Computed properties of Cd5HgTe6 (P3m1)

The starting structure is that of CdTe (P6_3mc), with 1/6 of the Cd replaced by Hg in one ordered arrangement.

Method
Structure relaxed by PBE in the program VASP. Also run on that structure: the hybrid PBE0@PBE (GPAW) and r2SCAN (VASP). Relaxed separately: the machine-learned potential MACE-MPA-0.

Computing times, on virtual CPUs of a shared server
Method | k-points | One run
PBE (VASP) | 7×7×1 | not given
r2SCAN (VASP) | 7×7×1 | not given
PBE0@PBE (GPAW) | 4×4×1 | 2.7 min on 4 CPUs
MACE-MPA-0 | n/a | under 1 s on 1 CPU
One run is the wall time to compute the 12-atom cell from scratch, at fixed geometry with those k-points, plus any analysis of its bands, orbitals and charges, which differs between methods.

Spin-orbit coupling is left out of the properties listed below, though the crystal holds Hg and Te.

Structure
The crystal is trigonal (P3m1). Its primitive cell in extended XYZ format, in Å:
12
Lattice="2.3414 -4.0555 0 2.3414 4.0555 0 0 0 23.0414" pbc="T T T"
Cd 2.341 -1.352 23.038
Cd 2.341 1.352 3.829
Cd 2.341 1.352 11.529
Cd 2.341 -1.352 15.368
Cd 2.341 1.352 19.203
Te 2.341 -1.352 2.872
Te 2.341 1.352 6.707
Te 2.341 -1.352 10.571
Te 2.341 1.352 14.406
Te 2.341 -1.352 18.243
Te 2.341 1.352 22.078
Hg 2.341 -1.352 7.686

Cd has 4 Te at 2.87 to 2.88 Å; Hg has 4 Te at 2.88 to 2.89 Å.

Properties
Band gap (eV): PBE gives 0.21, PBE0@PBE gives 1.51, r2SCAN gives 0.60
Formation energy (eV/atom): PBE gives −0.403, MACE-MPA-0 gives −0.442
Volume per atom (Å³): PBE gives 36.47, MACE-MPA-0 gives 36.88
Bulk modulus (GPa): MACE-MPA-0 gives 33
Harmonic-mean electron mass (m_e): r2SCAN gives 0.061
Harmonic-mean hole mass (m_e): r2SCAN gives 0.17

The PBE gap is so narrow that the bands may be crossed or inverted.

Stability
At 0 K, MACE-MPA-0 finds no imaginary vibration in a supercell of 48 atoms.